Relaxed structures: ZnO

Films of ZnO with (110) faces were cut to different thicknesses. Each has the bulk's composition, and bare surfaces. The in-plane lattice was held at the bulk's, and all atoms relaxed.

The (110) surface of ZnO (F-43m), 6.4 Å film, relaxed in r2SCAN (VASP):
8
Lattice="4.5638 0 0 0 3.2271 0 0 0 17.836" pbc="T T F"
O 1.223 0 6.49
Zn 2.112 1.614 6.743
Zn 0.034 0 8.035
O 3.478 1.614 8.129
O 1.196 0 9.707
Zn 2.316 1.614 9.801
Zn 4.394 0 11.093
O 3.505 1.614 11.346

The (110) surface of ZnO (F-43m), 8.1 Å film, relaxed in r2SCAN (VASP):
10
Lattice="4.5638 0 0 0 3.2271 0 0 0 19.448" pbc="T T F"
O 1.207 0 6.498
Zn 2.098 1.614 6.724
Zn 0.036 0 8.071
O 3.473 1.614 8.109
O 1.173 0 9.724
Zn 2.316 1.614 9.724
O 3.473 1.614 11.339
Zn 0.036 0 11.377
Zn 2.098 1.614 12.724
O 1.207 0 12.95

The (110) surface of ZnO (F-43m), 9.7 Å film, relaxed in r2SCAN (VASP):
12
Lattice="4.5638 0 0 0 3.2271 0 0 0 21.0599" pbc="T T F"
O 1.203 0 6.487
Zn 2.093 1.614 6.72
Zn 0.023 0 8.05
O 3.463 1.614 8.111
O 1.172 0 9.704
Zn 2.316 1.614 9.751
Zn 0.034 0 11.309
O 3.454 1.614 11.356
O 1.181 0 12.949
Zn 2.305 1.614 13.01
Zn 4.375 0 14.34
O 3.485 1.614 14.573

The (110) surface of ZnO (F-43m), 11.3 Å film, relaxed in r2SCAN (VASP):
14
Lattice="4.5638 0 0 0 3.2271 0 0 0 22.6719" pbc="T T F"
O 1.197 0 6.501
Zn 2.087 1.614 6.735
Zn 0.018 0 8.064
O 3.461 1.614 8.116
O 1.166 0 9.715
Zn 2.305 1.614 9.742
Zn 0.038 0 11.336
O 3.459 1.614 11.336
Zn 2.305 1.614 12.93
O 1.166 0 12.957
Zn 0.018 0 14.608
O 3.461 1.614 14.555
Zn 2.087 1.614 15.937
O 1.197 0 16.171

The (110) surface of ZnO (F-43m), 11.3 Å film, relaxed in PBEsol (GPAW):
14
Lattice="4.5512 0 0 0 3.2182 0 0 0 22.6719" pbc="T T F"
O 1.187 0 6.491
Zn 2.064 1.609 6.757
Zn 0.025 0 8.066
O 3.455 1.609 8.118
O 1.166 0 9.716
Zn 2.305 1.609 9.743
Zn 0.044 0 11.336
O 3.453 1.609 11.336
Zn 2.305 1.609 12.929
O 1.166 0 12.956
Zn 0.025 0 14.606
O 3.455 1.609 14.554
Zn 2.064 1.609 15.915
O 1.187 0 16.181
